Relaxed structures from a DFT study of interstitial F in ZnTe (F-43m)

They can include metastable forms and reference structures, such as a clean host or a free molecule. Learned potentials proposed many of the starting structures, and made any amorphous part.

A periodic cell (FTe64Zn64, charge -1), relaxed in r2SCAN+rVV10:
129
Lattice="-12.1628 0 12.1628 0 12.1628 12.1628 -12.1628 12.1628 0" pbc="T T T"
Zn -3.033 0.008 3.043
Zn -6.074 3.05 3.046
Zn -9.118 6.096 3.039
Zn -12.16 9.129 3.038
Te -4.557 4.567 4.567
Te -7.603 7.616 4.551
Te -10.64 10.65 4.561
Te -13.679 13.689 4.558
Zn -6.079 0.013 6.093
Zn -9.115 3.05 6.089
Zn -12.159 6.086 6.077
Zn -6.11 6.086 6.075
Zn -0.019 6.12 6.107
Zn -15.204 9.13 6.082
Zn -9.119 9.129 6.08
Zn -12.159 12.177 6.08
Zn -15.193 15.209 6.091
Zn -2.779 8.906 6.349
Te -7.601 4.554 7.61
Te -10.641 7.603 7.604
Te -4.66 7.58 7.639
F -1.527 7.777 7.617
Te -13.681 10.649 7.604
Te -7.605 10.659 7.595
Te -16.723 13.688 7.609
Te -10.637 13.689 7.6
Te -13.68 16.702 7.606
Zn -0.25 8.924 8.88
Zn -12.159 3.043 9.125
Zn -15.202 6.082 9.123
Zn -9.119 6.081 9.125
Zn -3.008 6.139 9.099
Zn -18.244 9.128 9.125
Zn -12.163 9.127 9.125
Zn -6.117 9.139 9.136
Zn -15.203 12.171 9.13
Zn -9.124 12.171 9.117
Zn -18.251 15.199 9.145
Zn -12.166 15.209 9.118
Te -10.636 4.561 10.65
Te -13.681 7.602 10.647
Te -16.726 10.649 10.648
Te -10.642 10.648 10.649
Te -4.558 10.647 10.64
Te -19.779 13.659 10.641
Te -7.602 13.687 10.643
Te -16.715 16.714 10.639
Te -10.642 16.733 10.642
Te -7.608 7.595 10.661
Te -13.681 13.687 10.651
Te -13.712 19.748 10.745
Zn -15.194 3.047 12.17
Zn -18.238 6.094 12.165
Zn -12.156 6.085 12.169
Zn -15.204 9.129 12.167
Zn -9.121 9.124 12.167
Zn -18.255 12.167 12.18
Zn -12.168 12.175 12.17
Zn -6.073 12.168 12.156
Zn -21.281 15.19 12.163
Zn -15.223 15.197 12.174
Zn -9.125 15.215 12.158
Zn -18.236 18.221 12.158
Zn -12.153 18.249 12.193
Zn -15.217 21.304 12.198
Te -13.673 4.554 13.682
Te -16.729 7.611 13.683
Te -10.627 7.599 13.682
Te -19.761 10.631 13.689
Te -13.687 10.656 13.681
Te -7.599 10.65 13.682
Te -22.805 13.657 13.664
Te -16.717 13.658 13.705
Te -10.636 13.689 13.688
Te -4.558 13.687 13.686
Te -19.764 16.711 13.684
Te -13.69 16.718 13.685
Te -7.597 16.726 13.683
Te -16.739 19.76 13.691
Te -10.628 19.779 13.688
Te -13.673 22.822 13.689
Zn -15.207 6.08 15.179
Zn -12.155 9.134 15.178
Zn -6.085 9.125 15.203
Zn -18.201 9.174 15.243
Zn -21.273 12.165 15.195
Zn -9.125 12.161 15.212
Zn -24.302 15.194 15.192
Zn -18.244 15.189 15.201
Zn -12.17 15.214 15.198
Zn -21.288 18.226 15.21
Zn -15.207 18.244 15.201
Zn -15.247 12.108 15.257
Te -13.649 7.574 16.638
Te -10.644 10.645 16.729
Te -19.74 13.655 16.729
Te -13.697 13.7 16.697
Te -7.597 13.686 16.726
Te -22.802 16.707 16.727
Te -16.729 16.722 16.72
Te -10.636 16.724 16.72
Te -19.76 19.763 16.711
Te -13.684 19.767 16.723
Te -16.727 22.812 16.726
Te -16.627 10.537 16.816
Zn -18.184 12.107 18.199
Zn -12.132 12.244 18.214
Zn -21.269 15.194 18.224
Zn -15.206 15.205 18.241
Zn -18.246 18.251 18.239
Zn -21.255 21.299 18.24
Te -22.715 19.743 19.737
Te -13.677 10.843 19.764
Te -16.748 13.699 19.754
Te -10.614 13.7 19.78
Te -19.759 16.72 19.757
Te -13.679 16.723 19.762
Te -16.721 19.765 19.765
Te -19.756 22.819 19.773
Zn -15.23 12.237 21.312
Zn -18.25 15.212 21.279
Zn -21.253 18.248 21.291
Zn -21.332 24.276 21.328
Te -22.887 22.706 22.719
Te -13.669 13.698 22.83
Te -16.723 16.721 22.809
Te -19.756 19.774 22.818
Zn -21.314 21.337 24.29
Zn -24.281 24.274 24.271

A periodic cell (FTe64Zn64, charge +1), relaxed in r2SCAN+rVV10:
129
Lattice="-12.1628 0 12.1628 0 12.1628 12.1628 -12.1628 12.1628 0" pbc="T T T"
Zn -9.13 9.135 0.011
Zn -12.158 12.185 0.028
Zn -3.028 0.012 3.034
Zn -12.151 9.127 3.037
Zn -6.096 9.135 3.045
Zn -9.139 12.186 3.046
Te -4.534 4.559 4.523
Te -7.605 7.593 4.553
Te -10.643 10.65 4.558
Te -13.68 13.694 4.553
Zn -6.149 5.978 6.022
Zn -6.061 0.013 6.055
Zn -3.04 3.048 6.072
Zn -12.14 6.091 6.053
Zn -3.249 9.03 6.12
Zn -15.189 9.132 6.07
Zn -9.124 9.123 6.064
Zn -12.163 12.178 6.076
Zn -6.119 12.183 6.064
Te -7.632 4.505 7.595
Te -4.663 7.449 7.606
Te -10.634 7.604 7.588
Te -13.677 10.649 7.594
Te -7.601 10.646 7.586
Te -16.714 13.682 7.59
Te -10.639 13.696 7.593
Te -13.677 16.729 7.589
Zn -12.143 3.098 9.091
Zn -15.2 6.115 9.116
Zn -9.115 6.085 9.098
Zn -18.235 9.141 9.116
Zn -12.158 9.127 9.106
Zn -6.116 9.073 9.061
Zn -15.201 12.163 9.116
Zn -9.121 12.174 9.104
Zn -18.254 15.17 9.116
Zn -12.158 15.214 9.115
Zn -15.219 18.184 9.133
Zn -12.21 21.213 9.31
Te -4.391 10.56 10.465
Te -10.627 4.579 10.638
Te -13.677 7.62 10.639
Te -7.595 7.593 10.635
Te -10.629 10.645 10.623
Te -16.724 10.652 10.642
Te -19.777 13.665 10.65
Te -13.674 13.684 10.628
Te -7.562 13.687 10.594
Te -10.607 16.727 10.611
Te -16.738 16.677 10.65
Te -13.695 19.629 10.731
Zn -5.967 12.196 12.04
Zn -9.117 9.127 12.14
Zn -12.141 12.175 12.139
Zn -9.076 15.222 12.129
Zn -9.123 3.046 12.158
Zn -15.204 3.154 12.206
Zn -18.246 6.142 12.159
Zn -12.154 6.106 12.152
Zn -15.2 9.141 12.155
Zn -18.253 12.153 12.172
Zn -15.203 15.172 12.167
Zn -18.243 18.226 12.153
Zn -12.109 18.159 12.215
Zn -15.153 21.243 12.191
Te -7.473 10.642 13.548
Te -10.606 13.698 13.637
Te -4.521 13.685 13.641
Te -13.679 4.643 13.725
Te -16.719 7.641 13.691
Te -10.641 7.623 13.678
Te -19.782 10.654 13.698
Te -13.67 10.662 13.664
Te -22.815 13.718 13.699
Te -16.731 13.667 13.694
Te -19.772 16.73 13.685
Te -13.681 16.681 13.698
Te -7.579 16.742 13.66
Te -16.722 19.756 13.669
Te -10.638 19.759 13.684
Te -13.673 22.81 13.677
Zn -8.966 12.207 15.039
Zn -12.173 3.084 15.217
Zn -9.125 6.104 15.201
Zn -6.062 9.132 15.188
Zn -12.158 9.164 15.188
Zn -15.199 12.145 15.191
Zn -18.243 15.211 15.199
Zn -12.143 15.183 15.191
Zn -6.054 15.218 15.158
Zn -9.117 18.24 15.193
Zn -15.182 18.254 15.187
Zn -15.189 6.179 15.251
Te -10.462 10.652 16.538
Te -16.741 10.662 16.741
Te -19.786 13.718 16.723
Te -13.695 13.684 16.71
Te -7.563 13.695 16.684
Te -16.722 16.748 16.7
Te -10.631 16.708 16.71
Te -22.823 16.775 16.736
Te -19.761 19.79 16.712
Te -13.672 19.77 16.711
Te -16.708 22.809 16.705
Te -13.687 7.716 16.791
Zn -11.848 12.346 17.921
Zn -9.106 9.167 18.23
Zn -21.302 15.246 18.246
Zn -9.128 15.168 18.22
Zn -15.178 15.265 18.217
Zn -18.233 18.278 18.226
Zn -12.184 6.131 18.259
F -12.746 10.728 18.712
Te -16.799 13.808 19.702
Te -19.807 16.81 19.748
Te -19.744 22.823 19.749
Te -10.642 13.665 19.779
Te -13.673 16.758 19.751
Te -16.718 19.785 19.754
Te -22.876 19.884 19.761
Te -14.166 10.433 20.231
Zn -15.258 12.569 21.329
Zn -18.292 15.322 21.276
Zn -21.334 18.347 21.262
Zn -21.272 24.301 21.283
Te -16.728 16.775 22.806
Te -19.774 19.806 22.797
Te -22.826 22.825 22.824
Te -13.631 13.807 22.872

A periodic cell (FTe27Zn27, charge +1), relaxed in r2SCAN+rVV10:
55
Lattice="9.1221 0 -9.1221 0 9.1221 -9.1221 9.1221 9.1221 0" pbc="T T T"
Te 10.447 11.201 -17.307
Te 13.843 13.811 -16.672
Te 16.865 16.836 -16.731
F 10.601 9.719 -15.725
Te 7.765 10.66 -13.798
Te 13.622 10.666 -13.729
Te 10.653 13.734 -13.736
Te 16.718 13.702 -13.685
Te 13.734 16.779 -13.721
Te 10.639 7.379 -13.471
Zn 6.249 12.155 -12.257
Zn 9.151 9.121 -12.159
Zn 15.072 9.073 -12.234
Zn 12.119 12.182 -12.191
Zn 15.182 15.227 -12.175
Te 4.727 10.595 -10.756
Te 16.536 10.653 -10.76
Te 7.597 7.603 -10.659
Te 10.653 10.642 -10.651
Te 7.65 13.703 -10.669
Te 13.617 13.725 -10.69
Te 10.646 16.762 -10.701
Te 13.673 7.552 -10.585
Te 10.514 4.298 -10.399
Zn 3.549 12.219 -9.164
Zn 15.107 12.191 -9.169
Zn 9.049 6.112 -9.07
Zn 6.116 9.106 -9.095
Zn 12.154 9.133 -9.116
Zn 9.132 12.171 -9.143
Zn 12.1 15.216 -9.143
Zn 6.245 15.3 -9.112
Te 7.399 4.669 -7.631
Te 4.473 7.638 -7.632
Te 10.623 7.609 -7.612
Te 7.616 10.642 -7.611
Te 13.669 10.65 -7.607
Te 10.638 13.673 -7.608
Zn 9.049 3.295 -6.189
Zn 6.138 0.066 -6.117
Zn 0.027 6.085 -6.088
Zn 12.18 6.159 -6.089
Zn 9.101 9.122 -6.078
Zn 6.123 12.145 -6.071
Zn 12.146 12.161 -6.086
Zn 5.932 6.15 -6.041
Zn 3.101 8.856 -5.805
Te 7.545 7.604 -4.584
Te 10.622 10.641 -4.572
Te 4.547 4.492 -4.513
Zn 3.057 0.03 -3.083
Zn 9.121 6.121 -3.089
Zn 9.044 12.113 -3.079
Zn 3.098 5.912 -2.868
Zn 9.048 9.209 -0.231

A periodic cell (FTe27Zn27, net moment 1 μB), relaxed in HSE06:
55
Lattice="9.1221 0 -9.1221 0 9.1221 -9.1221 9.1221 9.1221 0" pbc="T T T"
Te 16.802 16.638 -16.801
Te 10.656 10.691 -16.655
Te 13.683 13.618 -16.741
Zn 12.165 9.109 -15.182
Zn 12.218 15.22 -15.22
Te 13.966 16.71 -13.967
Te 10.646 7.564 -13.684
Te 13.667 10.642 -13.668
Te 7.652 10.652 -13.706
Te 16.745 13.617 -13.681
Te 10.67 13.77 -13.643
Zn 12.457 18.232 -12.455
Zn 9.14 9.116 -12.174
Zn 15.186 9.109 -12.163
Zn 6.04 12.065 -12.164
Zn 12.159 12.196 -12.156
Zn 15.226 15.221 -12.219
Zn 9.033 15.155 -12.1
F 11.98 16.421 -11.99
Te 7.621 7.576 -10.665
Te 10.656 10.629 -10.654
Te 16.655 10.693 -10.657
Te 13.642 13.775 -10.673
Te 10.648 4.529 -10.645
Te 13.686 7.566 -10.644
Te 4.531 10.532 -10.643
Te 7.543 13.555 -10.637
Te 10.277 16.554 -10.28
Zn 6.023 3.146 -9.166
Zn 9.129 6.072 -9.127
Zn 6.081 9.052 -9.12
Zn 12.178 9.115 -9.134
Zn 3.04 12.125 -9.146
Zn 9.108 12.101 -9.106
Zn 6.069 15.142 -9.144
Zn 9.03 0.221 -9.029
Zn 12.099 15.158 -9.033
Te 13.71 10.652 -7.652
Te 7.603 4.561 -7.604
Te 4.538 7.564 -7.577
Te 10.665 7.575 -7.62
Te 7.59 10.564 -7.591
Te 10.639 13.556 -7.544
Zn 6.269 0.082 -6.264
Zn 6.067 6.05 -6.067
Zn 9.12 9.051 -6.081
Zn 6.089 12.124 -6.085
Zn 9.149 15.141 -6.066
Zn 9.164 3.143 -6.022
Zn 12.166 12.063 -6.04
Te 4.552 4.496 -4.554
Te 7.576 7.563 -4.54
Te 10.642 10.53 -4.532
Zn 3.049 6.051 -3.045
Zn 9.153 12.125 -3.036

A periodic cell (FTe27Zn27, charge +1), relaxed in DD-RSH-CAM:
55
Lattice="9.1221 0 -9.1221 0 9.1221 -9.1221 9.1221 9.1221 0" pbc="T T T"
Te 17.029 16.558 -17.031
Te 13.71 13.666 -16.718
Te 10.728 10.764 -16.614
Zn 15.467 18.212 -15.459
Te 13.932 16.692 -13.933
Te 7.666 10.589 -13.756
Te 10.664 7.554 -13.694
Te 13.665 10.659 -13.666
Te 16.722 13.665 -13.709
Te 10.656 13.793 -13.591
Zn 6.101 6.09 -12.181
Zn 9.15 9.092 -12.182
Zn 6.033 11.997 -12.229
Zn 12.144 12.174 -12.141
F 11.618 16.732 -11.619
Te 10.655 4.539 -10.652
Te 7.626 7.576 -10.661
Te 13.697 7.555 -10.664
Te 10.661 10.599 -10.656
Te 16.616 10.766 -10.732
Te 7.514 13.461 -10.655
Te 13.59 13.799 -10.658
Te 4.536 10.543 -10.622
Te 10.174 16.538 -10.179
Zn 6.002 3.161 -9.156
Zn 6.067 15.107 -9.2
Zn 9.091 0.496 -9.093
Zn 9.132 6.064 -9.13
Zn 6.093 9.047 -9.127
Zn 12.188 9.09 -9.145
Zn 9.113 12.053 -9.112
Zn 2.989 5.971 -8.914
Te 13.763 10.585 -7.666
Te 7.605 4.559 -7.609
Te 4.544 7.575 -7.578
Te 10.662 7.575 -7.625
Te 7.585 10.556 -7.585
Te 10.657 13.458 -7.513
Zn 0.083 5.984 -6.066
Zn 6.071 6.041 -6.074
Zn 12.179 6.089 -6.096
Zn 9.128 9.046 -6.093
Zn 6.094 12.124 -6.09
Zn 9.151 3.16 -6.002
Zn 3.058 9.099 -6.046
Zn 12.236 11.994 -6.033
Te 4.568 4.483 -4.568
Te 7.574 7.572 -4.549
Te 10.626 10.54 -4.538
Zn 3.354 0.059 -3.349
Zn 0.039 3.061 -3.081
Zn 3.065 6.032 -3.061
Zn 6.05 9.1 -3.058
Zn 8.913 5.969 -2.994
Zn 3.082 3.062 -0.03

A periodic cell (FTe27Zn27, net moment 1 μB), relaxed in DD-RSH-CAM:
55
Lattice="9.1221 0 -9.1221 0 9.1221 -9.1221 9.1221 9.1221 0" pbc="T T T"
Te 16.821 16.636 -16.82
Te 13.689 13.625 -16.743
Te 10.662 10.705 -16.642
Zn 12.223 15.224 -15.21
Te 13.986 16.719 -13.987
Te 10.646 7.564 -13.685
Te 13.667 10.641 -13.666
Te 7.654 10.659 -13.704
Te 16.746 13.623 -13.688
Te 10.673 13.784 -13.632
Zn 12.44 18.169 -12.438
Zn 9.139 9.115 -12.175
Zn 6.025 12.048 -12.16
Zn 12.157 12.195 -12.153
Zn 15.217 15.226 -12.225
Zn 9.036 15.159 -12.098
F 11.96 16.391 -11.969
Te 7.62 7.579 -10.665
Te 10.655 10.629 -10.652
Te 16.643 10.708 -10.664
Te 13.633 13.79 -10.675
Te 10.649 4.529 -10.646
Te 13.687 7.565 -10.645
Te 4.513 10.51 -10.642
Te 7.539 13.547 -10.646
Te 10.288 16.589 -10.29
Zn 6.013 3.157 -9.167
Zn 9.13 6.071 -9.127
Zn 6.082 9.05 -9.117
Zn 12.179 9.115 -9.134
Zn 3.047 12.124 -9.15
Zn 9.108 12.103 -9.107
Zn 6.074 15.142 -9.15
Zn 9.028 0.262 -9.028
Zn 12.097 15.162 -9.035
Te 13.708 10.658 -7.652
Te 7.601 4.561 -7.603
Te 4.54 7.561 -7.576
Te 10.666 7.578 -7.619
Te 7.593 10.566 -7.593
Te 10.647 13.546 -7.54
Zn 6.293 0.095 -6.287
Zn 6.062 6.043 -6.063
Zn 9.117 9.048 -6.081
Zn 3.044 9.105 -6.06
Zn 6.091 12.125 -6.088
Zn 9.154 15.14 -6.071
Zn 9.166 3.155 -6.013
Zn 12.162 12.046 -6.025
Te 4.55 4.489 -4.551
Te 7.574 7.559 -4.54
Te 10.642 10.508 -4.514
Zn 3.051 6.05 -3.047
Zn 6.064 9.105 -3.042
Zn 9.157 12.124 -3.044

A periodic cell (FTe27Zn27, charge -1), relaxed in DD-RSH-CAM:
55
Lattice="9.1221 0 -9.1221 0 9.1221 -9.1221 9.1221 9.1221 0" pbc="T T T"
Te 13.7 13.671 -16.767
Te 10.63 10.657 -16.71
Te 16.71 16.738 -16.708
Zn 9.127 6.107 -15.183
Zn 12.144 9.131 -15.18
Zn 15.196 12.181 -15.192
Zn 12.351 15.031 -14.955
Te 10.619 7.626 -13.651
Te 13.697 10.603 -13.694
Te 10.486 13.7 -13.658
Te 16.771 13.669 -13.699
Te 13.665 16.899 -13.664
Te 7.609 10.641 -13.647
F 13.593 13.8 -13.584
Zn 14.95 15.021 -12.352
Zn 12.337 12.4 -12.33
Zn 9.125 3.069 -12.141
Zn 12.148 6.102 -12.142
Zn 9.101 9.126 -12.054
Zn 15.185 9.131 -12.139
Te 7.505 7.497 -10.74
Te 10.717 10.704 -10.719
Te 10.615 4.593 -10.613
Te 13.654 7.627 -10.616
Te 4.564 10.656 -10.603
Te 16.712 10.657 -10.627
Te 7.589 13.678 -10.604
Te 10.63 16.738 -10.627
Te 13.66 13.697 -10.476
Zn 6.131 9.083 -9.158
Zn 9.153 12.109 -9.152
Zn 9.11 0.018 -9.105
Zn 6.088 3.041 -9.066
Zn 12.145 3.07 -9.12
Zn 15.187 6.108 -9.122
Zn 9.105 6.199 -9.108
Zn 12.056 9.129 -9.102
Zn 3 6.121 -9.049
Te 7.603 4.591 -7.599
Te 4.559 7.632 -7.582
Te 7.611 10.618 -7.613
Te 13.65 10.637 -7.609
Te 10.604 13.675 -7.588
Te 10.733 7.503 -7.512
Zn 6.09 0.069 -6.085
Zn 9.074 3.043 -6.082
Zn 3.029 3.05 -6.074
Zn 6.071 6.093 -6.068
Zn 9.158 9.085 -6.129
Te 7.583 7.632 -4.558
Te 10.603 10.656 -4.564
Te 4.545 4.567 -4.546
Zn 3.002 0.081 -3.001
Zn 6.075 3.053 -3.026
Zn 9.056 6.122 -2.999

A periodic cell (FTe27Zn27, charge +1), relaxed in HSE06:
55
Lattice="9.1221 0 -9.1221 0 9.1221 -9.1221 9.1221 9.1221 0" pbc="T T T"
Te 16.971 16.573 -16.971
Te 13.697 13.649 -16.725
Te 10.707 10.737 -16.633
Zn 15.425 18.226 -15.416
Te 13.904 16.694 -13.904
Te 10.663 7.552 -13.694
Te 7.659 10.592 -13.741
Te 13.669 10.652 -13.671
Te 16.732 13.645 -13.698
Te 10.655 13.767 -13.61
Zn 6.112 6.085 -12.18
Zn 9.152 9.091 -12.181
Zn 6.058 12.038 -12.221
Zn 12.146 12.17 -12.144
F 11.658 16.738 -11.664
Te 10.657 4.547 -10.654
Te 7.628 7.575 -10.661
Te 13.695 7.553 -10.662
Te 10.658 10.598 -10.654
Te 16.635 10.739 -10.714
Te 13.612 13.769 -10.662
Te 4.567 10.572 -10.626
Te 7.527 13.493 -10.634
Te 10.184 16.479 -10.192
Zn 6.06 15.116 -9.186
Zn 9.088 0.41 -9.09
Zn 6.019 3.14 -9.149
Zn 9.13 6.065 -9.128
Zn 6.095 9.052 -9.126
Zn 12.188 9.091 -9.145
Zn 9.112 12.054 -9.11
Zn 3.008 5.964 -8.928
Te 13.75 10.59 -7.66
Te 7.604 4.557 -7.606
Te 4.547 7.575 -7.575
Te 10.662 7.573 -7.629
Te 7.581 10.561 -7.582
Te 10.639 13.491 -7.529
Zn 0.072 5.991 -6.06
Zn 6.073 6.043 -6.075
Zn 12.176 6.086 -6.103
Zn 9.13 9.053 -6.096
Zn 12.228 12.035 -6.058
Zn 6.09 12.127 -6.087
Zn 9.144 3.14 -6.017
Zn 3.056 9.102 -6.05
Te 4.569 4.487 -4.57
Te 7.572 7.577 -4.554
Te 10.631 10.569 -4.567
Zn 3.372 0.126 -3.366
Zn 0.042 3.055 -3.063
Zn 3.065 6.038 -3.062
Zn 6.052 9.103 -3.055
Zn 8.921 5.964 -3.012
Zn 3.064 3.057 -0.031

A periodic cell (FTe27Zn27, atomic moments summing to 0.7 μB), relaxed in HSE06:
55
Lattice="9.1221 0 -9.1221 0 9.1221 -9.1221 9.1221 9.1221 0" pbc="T T T"
Te 16.803 16.638 -16.802
Te 10.654 10.691 -16.654
Te 13.684 13.617 -16.742
Zn 12.165 9.108 -15.183
Zn 12.218 15.22 -15.221
Te 13.965 16.711 -13.966
Te 10.646 7.565 -13.685
Te 13.667 10.64 -13.667
Te 7.652 10.652 -13.705
Te 16.744 13.617 -13.681
Te 10.672 13.771 -13.643
Zn 12.458 18.236 -12.455
Zn 9.14 9.116 -12.174
Zn 15.187 9.109 -12.163
Zn 6.04 12.066 -12.165
Zn 12.159 12.196 -12.156
Zn 15.227 15.222 -12.219
Zn 9.033 15.154 -12.1
F 11.979 16.421 -11.99
Te 7.622 7.576 -10.665
Te 10.656 10.629 -10.653
Te 16.654 10.693 -10.655
Te 13.642 13.775 -10.675
Te 10.649 4.531 -10.646
Te 13.687 7.566 -10.645
Te 4.531 10.534 -10.643
Te 7.542 13.555 -10.638
Te 10.278 16.552 -10.281
Zn 6.021 3.147 -9.165
Zn 9.128 6.07 -9.127
Zn 6.081 9.052 -9.121
Zn 12.179 9.115 -9.134
Zn 3.038 12.125 -9.146
Zn 9.107 12.101 -9.105
Zn 6.068 15.142 -9.145
Zn 9.031 0.219 -9.031
Zn 12.099 15.156 -9.032
Te 13.711 10.651 -7.652
Te 7.601 4.561 -7.603
Te 4.538 7.564 -7.578
Te 10.665 7.574 -7.622
Te 7.589 10.563 -7.591
Te 10.639 13.555 -7.543
Zn 6.269 0.08 -6.263
Zn 6.067 6.05 -6.067
Zn 9.121 9.051 -6.081
Zn 6.088 12.124 -6.084
Zn 9.15 15.141 -6.065
Zn 9.164 3.144 -6.021
Zn 12.168 12.063 -6.04
Te 4.552 4.498 -4.554
Te 7.577 7.563 -4.541
Te 10.642 10.532 -4.532
Zn 0.03 3.004 -3.034
Zn 3.05 6.052 -3.045

A periodic cell (FTe27Zn27, charge -1), relaxed in HSE06:
55
Lattice="9.1221 0 -9.1221 0 9.1221 -9.1221 9.1221 9.1221 0" pbc="T T T"
Te 13.701 13.669 -16.757
Te 10.634 10.655 -16.708
Te 16.711 16.729 -16.707
Zn 9.129 6.101 -15.179
Zn 12.149 9.131 -15.179
Zn 15.202 12.174 -15.198
Zn 12.344 15.041 -14.969
Te 10.624 7.624 -13.656
Te 7.606 10.645 -13.651
Te 13.698 10.613 -13.694
Te 10.505 13.699 -13.66
Te 16.758 13.669 -13.699
Te 13.667 16.885 -13.666
F 13.593 13.803 -13.586
Zn 12.332 12.389 -12.323
Zn 14.962 15.031 -12.343
Zn 9.126 3.072 -12.148
Zn 12.149 6.103 -12.144
Zn 9.098 9.126 -12.062
Zn 15.184 9.131 -12.144
Te 7.513 7.517 -10.719
Te 10.694 10.687 -10.698
Te 10.621 4.587 -10.619
Te 13.657 7.623 -10.621
Te 4.56 10.658 -10.609
Te 16.713 10.656 -10.634
Te 7.588 13.683 -10.609
Te 10.626 16.737 -10.625
Te 13.664 13.695 -10.491
Zn 6.121 9.091 -9.152
Zn 9.108 0.019 -9.104
Zn 6.086 3.042 -9.07
Zn 12.149 3.071 -9.12
Zn 3.005 6.118 -9.054
Zn 15.184 6.104 -9.123
Zn 9.105 6.192 -9.107
Zn 12.065 9.13 -9.1
Zn 9.146 12.12 -9.146
Te 7.597 4.589 -7.593
Te 4.556 7.626 -7.581
Te 7.614 10.614 -7.617
Te 13.651 10.641 -7.604
Te 10.609 13.68 -7.588
Te 10.711 7.524 -7.522
Zn 6.088 0.065 -6.083
Zn 9.079 3.047 -6.079
Zn 3.03 3.053 -6.072
Zn 6.069 6.091 -6.064
Zn 9.15 9.092 -6.118
Te 7.583 7.625 -4.553
Te 10.609 10.654 -4.56
Te 4.544 4.566 -4.544
Zn 3.007 0.077 -3.004
Zn 6.075 3.056 -3.028
Zn 9.06 6.116 -3.004
